Relaxed structures: NdAlO3

In NdAlO3, a fraction x of the Al atoms was replaced by Ga. Every composition used one cell of 10 atoms with 2 of these sites, and the atoms and the lattice relaxed.

NdAlO3 (R-3c), spin-polarized, relaxed in PBEsol (VASP):
{"group": "R-3c", "cell": {"a": 5.3, "c": 12.851}, "sites": [["Al", "6b", 0, 0, 0], ["Nd", "6a", 0, 0, 0.25], ["O", "18e", 0, 0.4492, 0.25]]}
